Relaxed structures: Cs3Li2Br5

In Cs3Li2Br5, every Br atom was replaced by Cl or I. Each began in the structure of Cs3Li2Br5, and the atoms and the lattice relaxed within its symmetry.

Cs3Li2Br5 (Imm2), relaxed in MS-PBEl (VASP):
{"group": "Imm2", "cell": {"a": 4.515, "b": 25.818, "c": 6.434}, "sites": [["Br", "2b", 0, 0.5, 0.9984], ["Br", "4d", 0, 0.258, 0.089], ["Br", "4d", 0, 0.3814, 0.5039], ["Cs", "2a", 0, 0, 0.9943], ["Cs", "4d", 0, 0.1243, 0.4896], ["Li", "4d", 0, 0.2847, 0.4707]]}

Cs3Li2Br5 (Imm2), relaxed in AM05 (SIESTA):
{"group": "Imm2", "cell": {"a": 4.473, "b": 26.119, "c": 5.931}, "sites": [["Br", "2b", 0, 0.5, 0.9912], ["Br", "4d", 0, 0.2685, 0.9646], ["Br", "4d", 0, 0.3821, 0.4892], ["Cs", "2a", 0, 0, 0.9917], ["Cs", "4d", 0, 0.1214, 0.4928], ["Li", "4d", 0, 0.2835, 0.5123]]}

Cs3Li2Cl5 (Imm2), relaxed in r2SCAN (our DFT code):
{"group": "Imm2", "cell": {"a": 4.18, "b": 23.99, "c": 5.872}, "sites": [["Cl", "2b", 0, 0.5, 0.9955], ["Cl", "4d", 0, 0.2567, 0.0886], ["Cl", "4d", 0, 0.381, 0.4992], ["Cs", "2a", 0, 0, 0.9943], ["Cs", "4d", 0, 0.1244, 0.4915], ["Li", "4d", 0, 0.2845, 0.4753]]}

Cs3Li2Cl5 (Imm2), relaxed in PBEsol (our DFT code):
{"group": "Imm2", "cell": {"a": 4.137, "b": 23.765, "c": 5.737}, "sites": [["Cl", "2a", 0, 0, 0.9999], ["Cl", "4d", 0, 0.1186, 0.5036], ["Cl", "4d", 0, 0.24, 0.075], ["Cs", "2b", 0, 0.5, 0.9987], ["Cs", "4d", 0, 0.3768, 0.4958], ["Li", "4d", 0, 0.2159, 0.4759]]}

Cs3Li2Cl5 (Imm2), relaxed in MS-PBEl (VASP):
{"group": "Imm2", "cell": {"a": 4.293, "b": 24.635, "c": 6.058}, "sites": [["Cl", "2b", 0, 0.5, 0.0101], ["Cl", "4d", 0, 0.2545, 0.8983], ["Cl", "4d", 0, 0.3792, 0.504], ["Cs", "2a", 0, 0, 0.0126], ["Cs", "4d", 0, 0.126, 0.5145], ["Li", "4d", 0, 0.2839, 0.5223]]}

Cs3Li2Cl5 (Imm2), relaxed in AM05 (SIESTA):
{"group": "Imm2", "cell": {"a": 4.253, "b": 24.558, "c": 5.731}, "sites": [["Cl", "2a", 0, 0, 0.0031], ["Cl", "4d", 0, 0.1191, 0.5064], ["Cl", "4d", 0, 0.2371, 0.06], ["Cs", "2b", 0, 0.5, 0.0019], ["Cs", "4d", 0, 0.3763, 0.4997], ["Li", "4d", 0, 0.2162, 0.481]]}

Cs3Li2I5 (Imm2), relaxed in PBEsol (our DFT code):
{"group": "Imm2", "cell": {"a": 4.631, "b": 27.164, "c": 6.347}, "sites": [["Cs", "2a", 0, 0, 0.988], ["Cs", "4d", 0, 0.1179, 0.489], ["I", "2b", 0, 0.5, 0.9871], ["I", "4d", 0, 0.2711, 0.9661], ["I", "4d", 0, 0.3843, 0.4846], ["Li", "4d", 0, 0.2837, 0.5231]]}

Cs3Li2I5 (Imm2), relaxed in MS-PBEl (VASP):
{"group": "Imm2", "cell": {"a": 4.838, "b": 27.704, "c": 6.984}, "sites": [["Cs", "2b", 0, 0.5, 0.0013], ["Cs", "4d", 0, 0.379, 0.4959], ["I", "2a", 0, 0, 0.0077], ["I", "4d", 0, 0.1179, 0.5142], ["I", "4d", 0, 0.2359, 0.0711], ["Li", "4d", 0, 0.2175, 0.464]]}

Cs3Li2I5 (Imm2), relaxed in AM05 (SIESTA) (doubtful: it relaxed to a cell whose proportions differ from the given one's by over 8%):
{"group": "Imm2", "cell": {"a": 4.776, "b": 28.221, "c": 6.336}, "sites": [["Cs", "2b", 0, 0.5, 0.9893], ["Cs", "4d", 0, 0.3811, 0.4894], ["I", "2a", 0, 0, 0.9896], ["I", "4d", 0, 0.1156, 0.4881], ["I", "4d", 0, 0.2273, 0.9786], ["Li", "4d", 0, 0.2162, 0.5049]]}

Cs3Li2Cl5 (Imm2), held on the lattice of Cs3Li2Br5, relaxed in r2SCAN (our DFT code):
{"group": "Imm2", "cell": {"a": 4.397, "b": 25.313, "c": 6.163}, "sites": [["Cl", "2b", 0, 0.5, 0.0081], ["Cl", "4d", 0, 0.254, 0.8954], ["Cl", "4d", 0, 0.3785, 0.5019], ["Cs", "2a", 0, 0, 0.0119], ["Cs", "4d", 0, 0.1276, 0.5173], ["Li", "4d", 0, 0.2849, 0.5259]]}

Cs3Li2Cl5 (Imm2), held on the lattice of Cs3Li2Br5, relaxed in PBEsol (our DFT code):
{"group": "Imm2", "cell": {"a": 4.345, "b": 25.137, "c": 5.965}, "sites": [["Cl", "2a", 0, 0, 0.9954], ["Cl", "4d", 0, 0.1218, 0.5024], ["Cl", "4d", 0, 0.2437, 0.092], ["Cs", "2b", 0, 0.5, 0.9917], ["Cs", "4d", 0, 0.3721, 0.4862], ["Li", "4d", 0, 0.2156, 0.4755]]}

Cs3Li2Cl5 (Imm2), held on the lattice of Cs3Li2Br5, relaxed in MS-PBEl (VASP):
{"group": "Imm2", "cell": {"a": 4.514, "b": 25.83, "c": 6.432}, "sites": [["Cl", "2b", 0, 0.5, 0.9929], ["Cl", "4d", 0, 0.2531, 0.8806], ["Cl", "4d", 0, 0.3763, 0.4914], ["Cs", "2a", 0, 0, 0.0369], ["Cs", "4d", 0, 0.1294, 0.5367], ["Li", "4d", 0, 0.285, 0.5269]]}

Cs3Li2Cl5 (Imm2), held on the lattice of Cs3Li2Br5, relaxed in AM05 (SIESTA):
{"group": "Imm2", "cell": {"a": 4.476, "b": 26.147, "c": 5.918}, "sites": [["Cl", "2a", 0, 0, 0.0001], ["Cl", "4d", 0, 0.1243, 0.5064], ["Cl", "4d", 0, 0.2411, 0.0759], ["Cs", "2b", 0, 0.5, 0.996], ["Cs", "4d", 0, 0.3692, 0.4909], ["Li", "4d", 0, 0.2165, 0.4784]]}
